Relaxed structures: Ba3SnO

In Ba3SnO, a fraction x of the Sn atoms was replaced by Ge. Every composition used one cell of 10 atoms with 2 of these sites, and the atoms and the lattice relaxed.

Ba3SnO (Pm-3m), relaxed in AM05 (VASP):
{"group": "Pm-3m", "cell": {"a": 5.415}, "sites": [["Ba", "3c", 0, 0.5, 0.5], ["O", "1b", 0.5, 0.5, 0.5], ["Sn", "1a", 0, 0, 0]]}

Ba3SnO (Pm-3m), relaxed in vdW-DF3-opt1 (Quantum ESPRESSO):
{"group": "Pm-3m", "cell": {"a": 5.393}, "sites": [["Ba", "3c", 0, 0.5, 0.5], ["O", "1b", 0.5, 0.5, 0.5], ["Sn", "1a", 0, 0, 0]]}

Ba3SnO (Pm-3m), relaxed in CAM-B3LYP (our DFT code):
{"group": "Pm-3m", "cell": {"a": 5.509}, "sites": [["Ba", "3c", 0, 0.5, 0.5], ["O", "1b", 0.5, 0.5, 0.5], ["Sn", "1a", 0, 0, 0]]}

Ba6SnGeO2 (Fm-3m), unstable to distortion according to a learned potential, relaxed in r2SCAN (our DFT code):
{"group": "Fm-3m", "cell": {"a": 10.847}, "sites": [["Ba", "24d", 0, 0.25, 0.25], ["Ge", "4a", 0, 0, 0], ["O", "8c", 0.25, 0.25, 0.25], ["Sn", "4b", 0, 0, 0.5]]}

Ba6SnGeO2 (Fm-3m), unstable to distortion according to a learned potential, relaxed in PBEsol (our DFT code):
{"group": "Fm-3m", "cell": {"a": 10.699}, "sites": [["Ba", "24d", 0, 0.25, 0.25], ["Ge", "4a", 0, 0, 0], ["O", "8c", 0.25, 0.25, 0.25], ["Sn", "4b", 0, 0, 0.5]]}

Ba6SnGeO2 (Fm-3m), unstable to distortion according to a learned potential, relaxed in AM05 (VASP):
{"group": "Fm-3m", "cell": {"a": 10.744}, "sites": [["Ba", "24d", 0, 0.25, 0.25], ["Ge", "4a", 0, 0, 0], ["O", "8c", 0.25, 0.25, 0.25], ["Sn", "4b", 0, 0, 0.5]]}

Ba6SnGeO2 (Fm-3m), unstable to distortion according to a learned potential, relaxed in vdW-DF3-opt1 (Quantum ESPRESSO):
{"group": "Fm-3m", "cell": {"a": 10.704}, "sites": [["Ba", "24d", 0, 0.25, 0.25], ["Ge", "4a", 0, 0, 0], ["O", "8c", 0.25, 0.25, 0.25], ["Sn", "4b", 0, 0, 0.5]]}

Ba6SnGeO2 (Fm-3m), unstable to distortion according to a learned potential, relaxed in CAM-B3LYP (our DFT code):
{"group": "Fm-3m", "cell": {"a": 10.93}, "sites": [["Ba", "24d", 0, 0.25, 0.25], ["Ge", "4a", 0, 0, 0], ["O", "8c", 0.25, 0.25, 0.25], ["Sn", "4b", 0, 0, 0.5]]}

Ba6SnGeO2 (Fm-3m), unstable to distortion according to a learned potential, relaxed in LDA (SIESTA):
{"group": "Fm-3m", "cell": {"a": 10.617}, "sites": [["Ba", "24d", 0, 0.25, 0.25], ["Ge", "4a", 0, 0, 0], ["O", "8c", 0.25, 0.25, 0.25], ["Sn", "4b", 0, 0, 0.5]]}

Ba3GeO (Pm-3m), relaxed in AM05 (VASP):
{"group": "Pm-3m", "cell": {"a": 5.326}, "sites": [["Ba", "3c", 0, 0.5, 0.5], ["Ge", "1a", 0, 0, 0], ["O", "1b", 0.5, 0.5, 0.5]]}

Ba3GeO (Pm-3m), relaxed in vdW-DF3-opt1 (Quantum ESPRESSO):
{"group": "Pm-3m", "cell": {"a": 5.308}, "sites": [["Ba", "3c", 0, 0.5, 0.5], ["Ge", "1a", 0, 0, 0], ["O", "1b", 0.5, 0.5, 0.5]]}

Ba3GeO (Pm-3m), relaxed in CAM-B3LYP (our DFT code):
{"group": "Pm-3m", "cell": {"a": 5.419}, "sites": [["Ba", "3c", 0, 0.5, 0.5], ["Ge", "1a", 0, 0, 0], ["O", "1b", 0.5, 0.5, 0.5]]}

Ba3GeO (Pm-3m), relaxed in LDA (SIESTA):
{"group": "Pm-3m", "cell": {"a": 5.269}, "sites": [["Ba", "3c", 0, 0.5, 0.5], ["Ge", "1a", 0, 0, 0], ["O", "1b", 0.5, 0.5, 0.5]]}
